Relaxed structures: MgCd4Se5

The outermost plane of Se on both faces of a (010) film of MgCd4Se5 was replaced by S or Te. The film has 40 atoms in its cell. They relaxed, at the in-plane lattice that an earlier step gave it.

A (010) film of MgCd4Se5, about 9 Å thick ({110} on the underlying cubic axes), relaxed in PBEsol:
40
Lattice="12.8194 0 0 -2.8371 10.0844 0 0 0 19.4298" pbc="T T F"
Se 11.315 0.484 6.28
Se 5.676 2.529 6.283
Se 0.03 4.523 6.328
Se 7.059 6.617 6.283
Se 1.424 8.595 6.285
Cd 3.831 0.919 7.083
Cd 10.984 2.914 7.058
Cd 5.267 4.948 7.07
Cd -0.394 6.945 7.071
Mg 6.686 8.982 7.077
Cd 12.684 0.054 8.445
Cd 8.415 6.108 8.436
Cd 7.005 2.045 8.465
Mg 1.307 4.074 8.48
Cd 2.747 8.112 8.473
Se 9.138 3.585 8.74
Se 10.572 7.61 8.742
Se 1.992 1.596 8.761
Se 3.405 5.561 8.756
Se 4.919 9.604 8.778
Se 11.233 0.518 10.674
Se 5.581 2.568 10.688
Se -0.073 4.562 10.652
Se 6.983 6.638 10.669
Se 1.31 8.627 10.69
Cd 3.424 1.065 10.994
Cd 10.575 3.07 10.956
Cd 4.856 5.096 10.985
Cd -0.824 7.087 10.965
Mg 6.298 9.116 10.95
Cd 8.822 5.962 12.346
Cd 7.435 1.903 12.359
Mg 1.695 3.94 12.353
Cd 3.156 7.956 12.372
Cd -2.561 9.99 12.36
Se 2.068 1.574 13.147
Se 9.252 3.553 13.145
Se 3.487 5.526 13.15
Se 10.668 7.571 13.147
Se 5.021 9.565 13.102

A (010) film of MgCd4Se5, about 9 Å thick ({110} on the underlying cubic axes), relaxed in r2SCAN:
40
Lattice="12.8194 0 0 -2.8371 10.0844 0 0 0 19.4298" pbc="T T F"
Se 11.303 0.476 6.233
Se 5.693 2.525 6.229
Se 7.056 6.629 6.24
Se 1.434 8.594 6.227
Se 0.062 4.508 6.324
Cd 3.818 0.927 7.017
Cd 10.972 2.918 7.009
Cd 5.25 4.95 7.009
Cd -0.399 6.948 7.017
Mg 6.654 8.993 6.981
Cd 12.67 0.052 8.422
Cd 7.004 2.043 8.442
Cd 8.399 6.118 8.421
Cd 2.746 8.116 8.444
Mg 1.314 4.07 8.493
Se 1.996 1.597 8.738
Se 9.148 3.589 8.737
Se 3.408 5.552 8.742
Se 10.584 7.605 8.733
Se 4.949 9.592 8.746
Se 11.236 0.51 10.688
Se 5.593 2.563 10.697
Se -0.042 4.55 10.684
Se 6.987 6.639 10.692
Se 1.319 8.631 10.693
Mg 6.306 9.112 10.937
Cd 3.408 1.076 11.009
Cd 10.574 3.074 10.986
Cd 4.842 5.095 11.008
Cd -0.824 7.085 10.988
Cd 7.43 1.906 12.413
Mg 1.663 3.951 12.448
Cd 8.809 5.97 12.413
Cd 3.144 7.96 12.421
Cd -2.578 9.992 12.421
Se 5.054 9.55 13.106
Se 2.065 1.586 13.19
Se 9.262 3.552 13.203
Se 3.474 5.518 13.197
Se 10.684 7.567 13.2

A (010) film of MgCd4Se5, about 9 Å thick ({110} on the underlying cubic axes), with S for the outermost Se, relaxed in PBEsol:
40
Lattice="12.8194 0 0 -2.8371 10.0844 0 0 0 19.8704" pbc="T T F"
S 11.25 0.509 6.706
S 5.628 2.541 6.692
S -0.029 4.548 6.746
S 6.997 6.638 6.708
S 1.372 8.611 6.694
Cd 3.89 0.896 7.324
Cd 11.042 2.897 7.305
Cd 5.328 4.918 7.31
Cd -0.335 6.932 7.316
Mg 6.744 8.96 7.311
Cd 12.68 0.055 8.694
Cd 7.01 2.042 8.706
Mg 1.291 4.08 8.709
Cd 8.409 6.111 8.687
Cd 2.754 8.109 8.711
Se 1.99 1.599 8.939
Se 9.14 3.588 8.934
Se 3.404 5.556 8.935
Se 10.571 7.611 8.933
Se 4.925 9.601 8.963
Se 11.232 0.514 10.935
Se 5.58 2.568 10.937
Se -0.066 4.559 10.907
Se 6.981 6.641 10.931
Se 1.312 8.63 10.936
Cd 3.417 1.068 11.184
Cd 10.582 3.067 11.159
Cd 4.852 5.097 11.177
Cd -0.819 7.084 11.165
Mg 6.283 9.122 11.162
Cd 8.881 5.938 12.547
Cd 7.493 1.89 12.554
Mg 1.753 3.918 12.559
Cd 3.214 7.939 12.566
Cd -2.5 9.961 12.56
S 4.963 9.59 13.125
S 2.006 1.595 13.162
S 9.201 3.569 13.177
S 3.422 5.552 13.164
S 10.619 7.584 13.178

A (010) film of MgCd4Se5, about 9 Å thick ({110} on the underlying cubic axes), with S for the outermost Se, relaxed in r2SCAN:
40
Lattice="12.8194 0 0 -2.8371 10.0844 0 0 0 19.8704" pbc="T T F"
S 5.643 2.541 6.638
S 1.385 8.611 6.639
S 11.238 0.494 6.66
S 0 4.532 6.735
S 6.997 6.656 6.665
Cd 5.314 4.926 7.248
Mg 6.713 8.971 7.226
Cd 3.876 0.905 7.259
Cd 11.031 2.895 7.251
Cd -0.338 6.933 7.26
Cd 12.666 0.051 8.675
Cd 7.009 2.04 8.683
Mg 1.298 4.075 8.715
Cd 8.395 6.122 8.673
Cd 2.753 8.115 8.688
Se 1.992 1.601 8.918
Se 9.149 3.592 8.926
Se 3.405 5.547 8.92
Se 10.585 7.604 8.924
Se 4.952 9.591 8.941
Se 5.594 2.562 10.946
Se -0.039 4.549 10.929
Se 1.321 8.634 10.944
Se 11.233 0.505 10.95
Se 6.983 6.643 10.952
Cd 3.404 1.08 11.197
Cd 10.581 3.073 11.182
Cd 4.838 5.093 11.195
Cd -0.82 7.082 11.187
Mg 6.29 9.118 11.156
Cd 7.49 1.89 12.611
Mg 1.721 3.929 12.644
Cd 8.867 5.948 12.611
Cd 3.203 7.937 12.619
Cd -2.514 9.969 12.623
S 4.991 9.574 13.135
S 2.006 1.614 13.206
S 9.213 3.568 13.231
S 3.41 5.536 13.21
S 10.634 7.583 13.233

A (010) film of MgCd4Se5, about 9 Å thick ({110} on the underlying cubic axes), with Te for the outermost Se, relaxed in PBEsol:
40
Lattice="12.8194 0 0 -2.8371 10.0844 0 0 0 19.8704" pbc="T T F"
Te 11.397 0.454 6.215
Te 5.729 2.517 6.246
Te 7.126 6.589 6.223
Te 0.104 4.493 6.269
Te 1.484 8.576 6.253
Cd 10.906 2.94 7.23
Cd 3.742 0.954 7.272
Cd 5.173 4.991 7.258
Cd -0.479 6.96 7.254
Mg 6.584 9.023 7.269
Cd 12.703 0.044 8.614
Cd 7.012 2.048 8.649
Cd 8.435 6.099 8.605
Mg 1.348 4.058 8.694
Cd 2.749 8.11 8.667
Se 1.999 1.584 9.044
Se 9.147 3.58 8.992
Se 3.415 5.566 9.042
Se 10.579 7.606 9.006
Se 4.911 9.609 9.053
Se 11.243 0.524 10.829
Se -0.081 4.567 10.818
Se 6.99 6.627 10.826
Se 5.587 2.564 10.865
Se 1.318 8.622 10.878
Cd 10.577 3.068 11.203
Cd -0.816 7.09 11.222
Mg 6.339 9.1 11.176
Cd 3.444 1.057 11.265
Cd 4.875 5.086 11.257
Cd 7.35 1.917 12.616
Mg 1.593 3.98 12.601
Cd 8.733 5.996 12.598
Cd 3.078 7.982 12.64
Cd -2.656 10.034 12.612
Te 2.135 1.547 13.648
Te 9.312 3.534 13.618
Te -2.1 7.559 13.624
Te 5.096 9.535 13.601
Te 3.569 5.496 13.656

A (010) film of MgCd4Se5, about 9 Å thick ({110} on the underlying cubic axes), with Te for the outermost Se, relaxed in r2SCAN:
40
Lattice="12.8194 0 0 -2.8371 10.0844 0 0 0 19.8704" pbc="T T F"
Te 11.387 0.459 6.155
Te 5.753 2.51 6.184
Te 7.126 6.59 6.17
Te 1.489 8.571 6.178
Te 0.146 4.477 6.267
Cd 3.73 0.961 7.203
Cd 10.892 2.953 7.191
Cd 5.155 4.987 7.204
Cd -0.489 6.963 7.203
Mg 6.549 9.035 7.159
Cd 12.687 0.048 8.583
Cd 7.01 2.047 8.626
Cd 8.416 6.109 8.589
Cd 2.743 8.113 8.625
Mg 1.355 4.054 8.721
Se 2.008 1.584 9.019
Se 9.155 3.584 8.999
Se 3.419 5.559 9.03
Se 10.587 7.604 8.997
Se 4.943 9.593 9.006
Se 11.248 0.517 10.84
Se 5.596 2.562 10.873
Se -0.048 4.551 10.864
Se 6.999 6.626 10.852
Se 1.327 8.626 10.872
Mg 6.346 9.096 11.149
Cd 10.572 3.071 11.245
Cd -0.818 7.089 11.244
Cd 3.425 1.067 11.282
Cd 4.859 5.091 11.288
Cd 7.34 1.921 12.667
Mg 1.558 3.993 12.712
Cd 8.721 6.003 12.668
Cd 3.064 7.995 12.679
Cd -2.673 10.029 12.667
Te 5.137 9.519 13.603
Te 2.135 1.547 13.7
Te 9.317 3.529 13.692
Te 3.559 5.502 13.716
Te -2.075 7.552 13.687
